Relaxed structures: Ag2GaAlO4

In Ag2GaAlO4, a fraction x of the Ag atoms was replaced by Na. Every composition used one cell of 8 atoms with 2 of these sites, and the atoms and the lattice relaxed.

Ag2GaAlO4 (I-4), relaxed in PBEsol (VASP):
{"group": "I-4", "cell": {"a": 4.987, "c": 8.332}, "sites": [["Ag", "2a", 0, 0, 0], ["Ag", "2d", 0, 0.5, 0.75], ["Al", "2c", 0, 0.5, 0.25], ["Ga", "2b", 0, 0, 0.5], ["O", "8g", 0.1589, 0.256, 0.3716]]}

Ag2GaAlO4 (I-4), relaxed in vdW-DF3-opt2 (Quantum ESPRESSO):
{"group": "I-4", "cell": {"a": 5.039, "c": 8.305}, "sites": [["Ag", "2a", 0, 0, 0], ["Ag", "2d", 0, 0.5, 0.75], ["Al", "2c", 0, 0.5, 0.25], ["Ga", "2b", 0, 0, 0.5], ["O", "8g", 0.1566, 0.256, 0.3716]]}

Ag2GaAlO4 (I-4), relaxed in CAM-B3LYP (VASP):
{"group": "I-4", "cell": {"a": 5.028, "c": 8.382}, "sites": [["Ag", "2a", 0, 0, 0], ["Ag", "2d", 0, 0.5, 0.75], ["Al", "2c", 0, 0.5, 0.25], ["Ga", "2b", 0, 0, 0.5], ["O", "8g", 0.1511, 0.2568, 0.3712]]}

Ag2GaAlO4 (I-4), relaxed in HSE06 (VASP):
{"group": "I-4", "cell": {"a": 5.045, "c": 8.308}, "sites": [["Ag", "2a", 0, 0, 0], ["Ag", "2d", 0, 0.5, 0.75], ["Al", "2c", 0, 0.5, 0.25], ["Ga", "2b", 0, 0, 0.5], ["O", "8g", 0.1514, 0.2563, 0.3715]]}

Ag2GaAlO4 (I-4), relaxed in LDA (SIESTA):
{"group": "I-4", "cell": {"a": 4.971, "c": 8.111}, "sites": [["Ag", "2a", 0, 0, 0], ["Ag", "2d", 0, 0.5, 0.75], ["Al", "2c", 0, 0.5, 0.25], ["Ga", "2b", 0, 0, 0.5], ["O", "8g", 0.1632, 0.2559, 0.3712]]}

NaAgGaAlO4 (I-4), relaxed in vdW-DF3-opt2 (Quantum ESPRESSO):
{"group": "I-4", "cell": {"a": 5.024, "c": 8.213}, "sites": [["Ag", "2d", 0, 0.5, 0.75], ["Al", "2c", 0, 0.5, 0.25], ["Ga", "2b", 0, 0, 0.5], ["Na", "2a", 0, 0, 0], ["O", "8g", 0.1631, 0.2598, 0.3736]]}

NaAgGaAlO4 (I-4), relaxed in r2SCAN (VASP):
{"group": "I-4", "cell": {"a": 5.025, "c": 8.147}, "sites": [["Ag", "2d", 0, 0.5, 0.75], ["Al", "2c", 0, 0.5, 0.25], ["Ga", "2b", 0, 0, 0.5], ["Na", "2a", 0, 0, 0], ["O", "8g", 0.1607, 0.2607, 0.3734]]}

NaAgGaAlO4 (I-4), relaxed in CAM-B3LYP (VASP):
{"group": "I-4", "cell": {"a": 4.999, "c": 8.276}, "sites": [["Ag", "2d", 0, 0.5, 0.75], ["Al", "2c", 0, 0.5, 0.25], ["Ga", "2b", 0, 0, 0.5], ["Na", "2a", 0, 0, 0], ["O", "8g", 0.1582, 0.26, 0.3728]]}

NaAgGaAlO4 (I-4), relaxed in HSE06 (VASP):
{"group": "I-4", "cell": {"a": 5.027, "c": 8.211}, "sites": [["Ag", "2d", 0, 0.5, 0.75], ["Al", "2c", 0, 0.5, 0.25], ["Ga", "2b", 0, 0, 0.5], ["Na", "2a", 0, 0, 0], ["O", "8g", 0.1577, 0.2593, 0.3731]]}

NaAgGaAlO4 (I-4), relaxed in LDA (SIESTA):
{"group": "I-4", "cell": {"a": 4.965, "c": 8.036}, "sites": [["Ag", "2d", 0, 0.5, 0.75], ["Al", "2c", 0, 0.5, 0.25], ["Ga", "2b", 0, 0, 0.5], ["Na", "2a", 0, 0, 0], ["O", "8g", 0.1686, 0.2598, 0.3733]]}

Na2GaAlO4 (I-4), relaxed in PBEsol (VASP):
{"group": "I-4", "cell": {"a": 5.105, "c": 7.737}, "sites": [["Al", "2c", 0, 0.5, 0.25], ["Ga", "2b", 0, 0, 0.5], ["Na", "2a", 0, 0, 0], ["Na", "2d", 0, 0.5, 0.75], ["O", "8g", 0.1663, 0.257, 0.3717]]}

Na2GaAlO4 (I-4), relaxed in vdW-DF3-opt2 (Quantum ESPRESSO):
{"group": "I-4", "cell": {"a": 5.113, "c": 7.727}, "sites": [["Al", "2c", 0, 0.5, 0.25], ["Ga", "2b", 0, 0, 0.5], ["Na", "2a", 0, 0, 0], ["Na", "2d", 0, 0.5, 0.75], ["O", "8g", 0.1684, 0.2572, 0.3717]]}

Na2GaAlO4 (I-4), relaxed in CAM-B3LYP (VASP):
{"group": "I-4", "cell": {"a": 5.029, "c": 7.943}, "sites": [["Al", "2c", 0, 0.5, 0.25], ["Ga", "2b", 0, 0, 0.5], ["Na", "2a", 0, 0, 0], ["Na", "2d", 0, 0.5, 0.75], ["O", "8g", 0.1648, 0.2578, 0.3713]]}
